Relaxed structures: Ag2CdSiSeTe3

In Ag2CdSiSeTe3, every Ag atom was replaced by Li, Na, Cu or Au. Each began in the structure of Ag2CdSiSeTe3, and the atoms and the lattice relaxed within its symmetry.

Ag2CdSiSeTe3 (Cm), relaxed in LDA (GPAW):
{"group": "Cm", "cell": {"a": 8.539, "b": 8.638, "c": 7.364, "beta": 124.71}, "sites": [["Ag", "4b", 0.0062, 0.2372, 0.0001], ["Cd", "2a", 0.0058, 0.5, 0.5176], ["Se", "2a", 0.3871, 0.5, 0.7461], ["Si", "2a", 0.4933, 0.5, 0.5199], ["Te", "2a", 0.3537, 0, 0.7697], ["Te", "4b", 0.3846, 0.2696, 0.2666]]}

Ag2CdSiSeTe3 (Cm), relaxed in BEEF-vdW (VASP):
{"group": "Cm", "cell": {"a": 8.867, "b": 8.97, "c": 7.711, "beta": 124.28}, "sites": [["Ag", "4b", 0.0087, 0.2359, 0.0004], ["Cd", "2a", 0.0007, 0.5, 0.5152], ["Se", "2a", 0.3867, 0.5, 0.7358], ["Si", "2a", 0.4938, 0.5, 0.5213], ["Te", "2a", 0.3452, 0, 0.7658], ["Te", "4b", 0.3889, 0.2752, 0.2739]]}

Ag2CdSiSeTe3 (Cm), relaxed in r2SCAN+rVV10+SOC (our DFT code):
{"group": "Cm", "cell": {"a": 8.649, "b": 8.77, "c": 7.51, "beta": 124.25}, "sites": [["Ag", "4b", 0.0091, 0.2338, 0.9987], ["Cd", "2a", 0.0014, 0.5, 0.5182], ["Se", "2a", 0.3834, 0.5, 0.7371], ["Si", "2a", 0.4928, 0.5, 0.5202], ["Te", "2a", 0.3482, 0, 0.7702], ["Te", "4b", 0.3887, 0.2723, 0.2718]]}

Ag2CdSiSeTe3 (Cm), relaxed in r2SCAN0+SOC (our DFT code):
{"group": "Cm", "cell": {"a": 8.645, "b": 8.772, "c": 7.579, "beta": 124.0}, "sites": [["Ag", "4b", 0.0037, 0.2355, 0.9998], ["Cd", "2a", 0.0081, 0.5, 0.5172], ["Se", "2a", 0.3885, 0.5, 0.7359], ["Si", "2a", 0.4958, 0.5, 0.5202], ["Te", "2a", 0.3479, 0, 0.762], ["Te", "4b", 0.3869, 0.2734, 0.2759]]}

Ag2CdSiSeTe3 (Cm), relaxed in PBEsol+D3 (SIESTA):
{"group": "Cm", "cell": {"a": 8.524, "b": 8.69, "c": 7.282, "beta": 124.43}, "sites": [["Ag", "4b", 0.036, 0.2274, 0.9855], ["Cd", "2a", 0.4547, 0, 0.5134], ["Se", "2a", 0.3507, 0.5, 0.7278], ["Si", "2a", 0.4786, 0.5, 0.5215], ["Te", "2a", 0.3406, 0, 0.8043], ["Te", "4b", 0.4124, 0.2697, 0.2744]]}

Li2CdSiSeTe3 (Cm), relaxed in r2SCAN (our DFT code):
{"group": "Cm", "cell": {"a": 8.551, "b": 8.721, "c": 7.444, "beta": 123.97}, "sites": [["Cd", "2a", 0.0072, 0.5, 0.5175], ["Li", "4b", 0.0019, 0.2295, 0.9948], ["Se", "2a", 0.3924, 0.5, 0.7457], ["Si", "2a", 0.4972, 0.5, 0.5215], ["Te", "2a", 0.3536, 0, 0.777], ["Te", "4b", 0.3836, 0.2742, 0.2677]]}

Li2CdSiSeTe3 (Cm), relaxed in r2SCAN+rVV10+SOC (our DFT code):
{"group": "Cm", "cell": {"a": 8.503, "b": 8.68, "c": 7.386, "beta": 124.05}, "sites": [["Cd", "2a", 0.0065, 0.5, 0.518], ["Li", "4b", 0.0024, 0.2292, 0.9944], ["Se", "2a", 0.3918, 0.5, 0.7471], ["Si", "2a", 0.4968, 0.5, 0.5215], ["Te", "2a", 0.3552, 0, 0.7801], ["Te", "4b", 0.3831, 0.2735, 0.2656]]}

Li2CdSiSeTe3 (Cm), relaxed in r2SCAN0+SOC (our DFT code):
{"group": "Cm", "cell": {"a": 8.504, "b": 8.674, "c": 7.424, "beta": 123.87}, "sites": [["Cd", "2a", 0.0081, 0.5, 0.5175], ["Li", "4b", 0.0015, 0.2297, 0.9951], ["Se", "2a", 0.3925, 0.5, 0.7449], ["Si", "2a", 0.4975, 0.5, 0.5215], ["Te", "2a", 0.353, 0, 0.775], ["Te", "4b", 0.3837, 0.2743, 0.2688]]}

Na2CdSiSeTe3 (Cm), relaxed in PBEsol (our DFT code):
{"group": "Cm", "cell": {"a": 8.202, "b": 8.616, "c": 7.237, "beta": 109.7}, "sites": [["Cd", "2a", 0.0186, 0.5, 0.4812], ["Na", "4b", 0.4313, 0.2622, 0.0423], ["Se", "2a", 0.18, 0, 0.2551], ["Si", "2a", 0.0297, 0, 0.4705], ["Te", "2a", 0.2202, 0.5, 0.2217], ["Te", "4b", 0.0838, 0.2252, 0.7001]]}

Na2CdSiSeTe3 (Cm), relaxed in r2SCAN+rVV10+SOC (our DFT code):
{"group": "Cm", "cell": {"a": 8.222, "b": 8.656, "c": 7.256, "beta": 110.06}, "sites": [["Cd", "2a", 0.0198, 0.5, 0.4842], ["Na", "4b", 0.4325, 0.2637, 0.0415], ["Se", "2a", 0.1792, 0, 0.2565], ["Si", "2a", 0.0288, 0, 0.4691], ["Te", "2a", 0.2177, 0.5, 0.2203], ["Te", "4b", 0.084, 0.2236, 0.7001]]}

Na2CdSiSeTe3 (Cm), relaxed in HSE06 (our DFT code):
{"group": "Cm", "cell": {"a": 8.332, "b": 8.712, "c": 7.44, "beta": 111.35}, "sites": [["Cd", "2a", 0.0181, 0.5, 0.4825], ["Na", "4b", 0.4381, 0.2702, 0.0319], ["Se", "2a", 0.1727, 0, 0.2683], ["Si", "2a", 0.026, 0, 0.4735], ["Te", "2a", 0.2168, 0.5, 0.2294], ["Te", "4b", 0.0843, 0.2237, 0.698]]}

Na2CdSiSeTe3 (Cm), relaxed in r2SCAN0+SOC (our DFT code):
{"group": "Cm", "cell": {"a": 8.278, "b": 8.669, "c": 7.381, "beta": 110.96}, "sites": [["Cd", "2a", 0.0184, 0.5, 0.4835], ["Na", "4b", 0.4367, 0.2692, 0.0338], ["Se", "2a", 0.1749, 0, 0.2664], ["Si", "2a", 0.0265, 0, 0.4721], ["Te", "2a", 0.2169, 0.5, 0.2283], ["Te", "4b", 0.0842, 0.2237, 0.6978]]}

Cu2CdSiSeTe3 (Cm), relaxed in r2SCAN+rVV10+SOC (our DFT code):
{"group": "Cm", "cell": {"a": 8.494, "b": 8.528, "c": 7.12, "beta": 125.83}, "sites": [["Cd", "2a", 0.016, 0.5, 0.5216], ["Cu", "4b", 0.0008, 0.2373, 0.9996], ["Se", "2a", 0.4057, 0.5, 0.773], ["Si", "2a", 0.4952, 0.5, 0.5203], ["Te", "2a", 0.3649, 0, 0.7865], ["Te", "4b", 0.369, 0.2696, 0.243]]}

Cu2CdSiSeTe3 (Cm), relaxed in r2SCAN0+SOC (our DFT code):
{"group": "Cm", "cell": {"a": 8.504, "b": 8.563, "c": 7.154, "beta": 125.67}, "sites": [["Cd", "2a", 0.0148, 0.5, 0.5202], ["Cu", "4b", 0.0006, 0.2369, 0.9997], ["Se", "2a", 0.4043, 0.5, 0.7665], ["Si", "2a", 0.4962, 0.5, 0.5204], ["Te", "2a", 0.3617, 0, 0.7828], ["Te", "4b", 0.3716, 0.2713, 0.2487]]}

Au2CdSiSeTe3 (Cm), unstable to distortion according to a learned potential, relaxed in PBEsol (our DFT code):
{"group": "Cm", "cell": {"a": 8.71, "b": 8.77, "c": 7.356, "beta": 125.44}, "sites": [["Au", "4b", 0.0184, 0.2385, 0.9973], ["Cd", "2a", 0.4934, 0, 0.5178], ["Se", "2a", 0.3802, 0.5, 0.7495], ["Si", "2a", 0.4852, 0.5, 0.5216], ["Te", "2a", 0.347, 0, 0.7763], ["Te", "4b", 0.3894, 0.2706, 0.2634]]}

Au2CdSiSeTe3 (Cm), unstable to distortion according to a learned potential, relaxed in LDA (GPAW):
{"group": "Cm", "cell": {"a": 8.619, "b": 8.671, "c": 7.309, "beta": 125.39}, "sites": [["Au", "4b", 0.0124, 0.2419, 0.0009], ["Cd", "2a", 0.0029, 0.5, 0.5178], ["Se", "2a", 0.3849, 0.5, 0.7523], ["Si", "2a", 0.4876, 0.5, 0.5206], ["Te", "2a", 0.3504, 0, 0.7682], ["Te", "4b", 0.3855, 0.2687, 0.2629]]}

Au2CdSiSeTe3 (Cm), unstable to distortion according to a learned potential, relaxed in BEEF-vdW (VASP):
{"group": "Cm", "cell": {"a": 8.959, "b": 8.916, "c": 7.6, "beta": 125.6}, "sites": [["Au", "4b", 0.0389, 0.2349, 0.9878], ["Cd", "2a", 0.4612, 0, 0.5131], ["Se", "2a", 0.3661, 0.5, 0.7364], ["Si", "2a", 0.4782, 0.5, 0.5259], ["Te", "2a", 0.3355, 0, 0.7879], ["Te", "4b", 0.4013, 0.2741, 0.2739]]}

Au2CdSiSeTe3 (Cm), unstable to distortion according to a learned potential, relaxed in r2SCAN+rVV10+SOC (our DFT code):
{"group": "Cm", "cell": {"a": 8.728, "b": 8.771, "c": 7.334, "beta": 125.54}, "sites": [["Au", "4b", 0.0273, 0.2368, 0.9925], ["Cd", "2a", 0.4814, 0, 0.5185], ["Se", "2a", 0.372, 0.5, 0.7444], ["Si", "2a", 0.4811, 0.5, 0.5227], ["Te", "2a", 0.3422, 0, 0.7838], ["Te", "4b", 0.3951, 0.2714, 0.2662]]}

Au2CdSiSeTe3 (Cm), unstable to distortion according to a learned potential, relaxed in HSE06 (our DFT code):
{"group": "Cm", "cell": {"a": 8.784, "b": 8.809, "c": 7.446, "beta": 125.25}, "sites": [["Au", "4b", 0.0115, 0.242, 0.0015], ["Cd", "2a", 0.0042, 0.5, 0.5171], ["Se", "2a", 0.3888, 0.5, 0.747], ["Si", "2a", 0.4904, 0.5, 0.5215], ["Te", "2a", 0.346, 0, 0.7655], ["Te", "4b", 0.3845, 0.2727, 0.2664]]}

Au2CdSiSeTe3 (Cm), held on the lattice of Ag2CdSiSeTe3, relaxed in r2SCAN (our DFT code):
{"group": "Cm", "cell": {"a": 8.702, "b": 8.815, "c": 7.573, "beta": 124.26}, "sites": [["Au", "4b", 0.0199, 0.244, 0.9973], ["Cd", "2a", 0.4965, 0, 0.5173], ["Se", "2a", 0.3827, 0.5, 0.749], ["Si", "2a", 0.483, 0.5, 0.5214], ["Te", "2a", 0.3421, 0, 0.7681], ["Te", "4b", 0.3887, 0.2725, 0.2682]]}

Au2CdSiSeTe3 (Cm), held on the lattice of Ag2CdSiSeTe3, relaxed in PBEsol (our DFT code):
{"group": "Cm", "cell": {"a": 8.643, "b": 8.753, "c": 7.456, "beta": 124.63}, "sites": [["Au", "4b", 0.0133, 0.2407, 0.9986], ["Cd", "2a", 0.0013, 0.5, 0.5176], ["Se", "2a", 0.3857, 0.5, 0.7526], ["Si", "2a", 0.4871, 0.5, 0.5207], ["Te", "2a", 0.3489, 0, 0.7707], ["Te", "4b", 0.386, 0.2705, 0.2639]]}

Au2CdSiSeTe3 (Cm), held on the lattice of Ag2CdSiSeTe3, relaxed in r2SCAN+rVV10+SOC (our DFT code):
{"group": "Cm", "cell": {"a": 8.648, "b": 8.771, "c": 7.51, "beta": 124.25}, "sites": [["Au", "4b", 0.0193, 0.2414, 0.9964], ["Cd", "2a", 0.4959, 0, 0.518], ["Se", "2a", 0.3818, 0.5, 0.7503], ["Si", "2a", 0.4836, 0.5, 0.5212], ["Te", "2a", 0.3444, 0, 0.7719], ["Te", "4b", 0.3886, 0.2715, 0.2662]]}

Au2CdSiSeTe3 (Cm), held on the lattice of Ag2CdSiSeTe3, relaxed in HSE06 (our DFT code):
{"group": "Cm", "cell": {"a": 8.698, "b": 8.818, "c": 7.606, "beta": 124.13}, "sites": [["Au", "4b", 0.0077, 0.246, 0.0011], ["Cd", "2a", 0.0089, 0.5, 0.5157], ["Se", "2a", 0.3924, 0.5, 0.7487], ["Si", "2a", 0.4907, 0.5, 0.5207], ["Te", "2a", 0.347, 0, 0.761], ["Te", "4b", 0.3836, 0.2733, 0.2692]]}

Au2CdSiSeTe3 (Cm), held on the lattice of Ag2CdSiSeTe3, relaxed in r2SCAN0+SOC (our DFT code):
{"group": "Cm", "cell": {"a": 8.646, "b": 8.771, "c": 7.579, "beta": 124.0}, "sites": [["Au", "4b", 0.4975, 0.2486, 0.004], ["Cd", "2a", 0.0211, 0.5, 0.5154], ["Se", "2a", 0.4005, 0.5, 0.7507], ["Si", "2a", 0.4953, 0.5, 0.5201], ["Te", "2a", 0.3522, 0, 0.7553], ["Te", "4b", 0.3787, 0.2725, 0.2686]]}
